Crystal record: LaY2RhPd2Al3 (Amm2)

This crystal was derived from LaY2RhPd2Sn3 (Amm2) by replacing Sn by Al.

We optimised the atoms and lattice with plane-wave r2SCAN in VASP, keeping the symmetry. For comparison we relaxed it with PBEsol (GPAW), the machine-learned potential MACE-MPA-0 and LDA (VASP).

Computing times, on virtual CPUs of a shared Intel Xeon server
Method | k-points | One run
r2SCAN (VASP) | 9×5×5 | not given
PBEsol (GPAW) | 9×5×5 | 1.9 min on 6 CPUs
LDA (VASP) | 9×5×5 | not given
mBEEF (VASP) | 9×5×5 | not given
MACE-MPA-0 | n/a | under 1 s on 1 CPU
One run is the wall time to compute the 9-atom cell from scratch, at fixed geometry with those k-points, plus any analysis of its bands, orbitals and charges, which differs between methods.

Optical values are for the mean permittivity over polarisations, from direct transitions, broadened by 0.1 eV or more, and lack excitons, local fields and phonons. They have a k-mesh of their own (12×8×8), which can leave them a few per cent off. Free electrons have Gaussian fillings of 0.2 eV here, and an assumed damping of 0.1 eV. In tests on known metals, the reflectance of orange or red light was typically 5 points off, but up to 30 in coloured ones such as copper and gold. In tests on known crystals, the index and extinction at 193 nm were typically 0.1 off, and at times 0.6. The density of states is a broadened average over interpolated bands, and can be 20% or more from the value at the Fermi level itself.

data_LaY2RhPd2Al3
_symmetry_space_group_name_H-M 'Amm2'
_symmetry_Int_Tables_number 38
_cell_length_a 3.947
_cell_length_b 12.556
_cell_length_c 7.416
_cell_angle_alpha 90
_cell_angle_beta 90
_cell_angle_gamma 90
loop_
_atom_site_label
_atom_site_fract_x
_atom_site_fract_y
_atom_site_fract_z
Y1 0 0.2064 0.3794
Rh1 0 0 0.5905
Pd1 0.5 0.1698 0.0904
Al1 0.5 0 0.3658
Al2 0.5 0.3804 0.1963
La1 0 0 0.0084

At 0 K, MACE-MPA-0 finds no imaginary vibration in a supercell of 18 atoms.

Formation energy (eV/atom): r2SCAN gives −0.898, PBEsol gives −0.845, MACE-MPA-0 gives −0.871, LDA gives −0.864
Volume per atom (Å³): r2SCAN gives 20.42, PBEsol gives 19.89, MACE-MPA-0 gives 20.93, LDA gives 19.33
Reflectance at 589 nm (%): r2SCAN gives 51.0, PBEsol gives 54.1
Refractive index at 589 nm: r2SCAN gives 2.64, PBEsol gives 2.54
Extinction coefficient at 193 nm: r2SCAN gives 1.91, PBEsol gives 1.83
Bulk modulus (GPa): MACE-MPA-0 gives 78
Density of states at E_F (states/eV per atom): r2SCAN gives 0.65, PBEsol gives 0.68, LDA gives 0.66

It has no band gap in r2SCAN.